Relaxed structures: Co2FeSi

The amount of Pt in Co2FeSi was varied, by putting it in place of one Fe atom in cells of 32 and 16 atoms. In each cell the atoms and the lattice relaxed.

Co2FeSi (Fm-3m), spin-polarized, relaxed in HSE03:
{"group": "Fm-3m", "cell": {"a": 5.619}, "sites": [["Co", "8c", 0.25, 0.25, 0.25], ["Fe", "4a", 0, 0, 0], ["Si", "4b", 0, 0, 0.5]]}

Pt substituting for Fe in Co2FeSi (Fm-3m), 12.5% Pt, spin-polarized, relaxed in r2SCAN:
{"group": "Fm-3m", "cell": {"a": 11.246}, "sites": [["Co", "32f", 0.1247, 0.1247, 0.3753], ["Co", "32f", 0.1284, 0.1284, 0.1284], ["Fe", "4b", 0, 0, 0.5], ["Fe", "24d", 0, 0.25, 0.25], ["Pt", "4a", 0, 0, 0], ["Si", "8c", 0.25, 0.25, 0.25], ["Si", "24e", 0, 0, 0.2509]]}

Pt substituting for Fe in Co2FeSi (Fm-3m), 12.5% Pt, spin-polarized, relaxed in PBEsol:
{"group": "Fm-3m", "cell": {"a": 11.149}, "sites": [["Co", "32f", 0.1237, 0.1237, 0.3763], ["Co", "32f", 0.1315, 0.1315, 0.1315], ["Fe", "4b", 0, 0, 0.5], ["Fe", "24d", 0, 0.25, 0.25], ["Pt", "4a", 0, 0, 0], ["Si", "8c", 0.25, 0.25, 0.25], ["Si", "24e", 0, 0, 0.246]]}

Pt substituting for Fe in Co2FeSi (Fm-3m), 12.5% Pt, spin-polarized, relaxed in r2SCAN+rVV10:
{"group": "Fm-3m", "cell": {"a": 11.218}, "sites": [["Co", "32f", 0.1247, 0.1247, 0.3753], ["Co", "32f", 0.1285, 0.1285, 0.1285], ["Fe", "4b", 0, 0, 0.5], ["Fe", "24d", 0, 0.25, 0.25], ["Pt", "4a", 0, 0, 0], ["Si", "8c", 0.25, 0.25, 0.25], ["Si", "24e", 0, 0, 0.2507]]}

Pt substituting for Fe in Co2FeSi (Fm-3m), 12.5% Pt, spin-polarized, relaxed in HSE06:
{"group": "Fm-3m", "cell": {"a": 11.294}, "sites": [["Co", "32f", 0.125, 0.125, 0.375], ["Co", "32f", 0.127, 0.127, 0.127], ["Fe", "4b", 0, 0, 0.5], ["Fe", "24d", 0, 0.25, 0.25], ["Pt", "4a", 0, 0, 0], ["Si", "8c", 0.25, 0.25, 0.25], ["Si", "24e", 0, 0, 0.253]]}

Pt substituting for Fe in Co2FeSi (Fm-3m), 12.5% Pt, spin-polarized, relaxed in HSE03:
{"group": "Fm-3m", "cell": {"a": 11.302}, "sites": [["Co", "32f", 0.125, 0.125, 0.375], ["Co", "32f", 0.127, 0.127, 0.127], ["Fe", "4b", 0, 0, 0.5], ["Fe", "24d", 0, 0.25, 0.25], ["Pt", "4a", 0, 0, 0], ["Si", "8c", 0.25, 0.25, 0.25], ["Si", "24e", 0, 0, 0.253]]}

Pt substituting for Fe in Co2FeSi (Fm-3m), 25% Pt, spin-polarized, relaxed in r2SCAN:
{"group": "Pm-3m", "cell": {"a": 5.651}, "sites": [["Co", "8g", 0.2557, 0.2557, 0.2557], ["Fe", "3c", 0, 0.5, 0.5], ["Pt", "1a", 0, 0, 0], ["Si", "1b", 0.5, 0.5, 0.5], ["Si", "3d", 0, 0, 0.5]]}

Pt substituting for Fe in Co2FeSi (Fm-3m), 25% Pt, spin-polarized, relaxed in PBEsol:
{"group": "Pm-3m", "cell": {"a": 5.601}, "sites": [["Co", "8g", 0.2588, 0.2588, 0.2588], ["Fe", "3c", 0, 0.5, 0.5], ["Pt", "1a", 0, 0, 0], ["Si", "1b", 0.5, 0.5, 0.5], ["Si", "3d", 0, 0, 0.5]]}

Pt substituting for Fe in Co2FeSi (Fm-3m), 25% Pt, spin-polarized, relaxed in r2SCAN+rVV10:
{"group": "Pm-3m", "cell": {"a": 5.636}, "sites": [["Co", "8g", 0.2558, 0.2558, 0.2558], ["Fe", "3c", 0, 0.5, 0.5], ["Pt", "1a", 0, 0, 0], ["Si", "1b", 0.5, 0.5, 0.5], ["Si", "3d", 0, 0, 0.5]]}

Pt substituting for Fe in Co2FeSi (Fm-3m), 25% Pt, spin-polarized, relaxed in HSE06:
{"group": "Pm-3m", "cell": {"a": 5.676}, "sites": [["Co", "8g", 0.254, 0.254, 0.254], ["Fe", "3c", 0, 0.5, 0.5], ["Pt", "1a", 0, 0, 0], ["Si", "1b", 0.5, 0.5, 0.5], ["Si", "3d", 0, 0, 0.5]]}

Pt substituting for Fe in Co2FeSi (Fm-3m), 25% Pt, spin-polarized, relaxed in HSE03:
{"group": "Pm-3m", "cell": {"a": 5.68}, "sites": [["Co", "8g", 0.254, 0.254, 0.254], ["Fe", "3c", 0, 0.5, 0.5], ["Pt", "1a", 0, 0, 0], ["Si", "1b", 0.5, 0.5, 0.5], ["Si", "3d", 0, 0, 0.5]]}
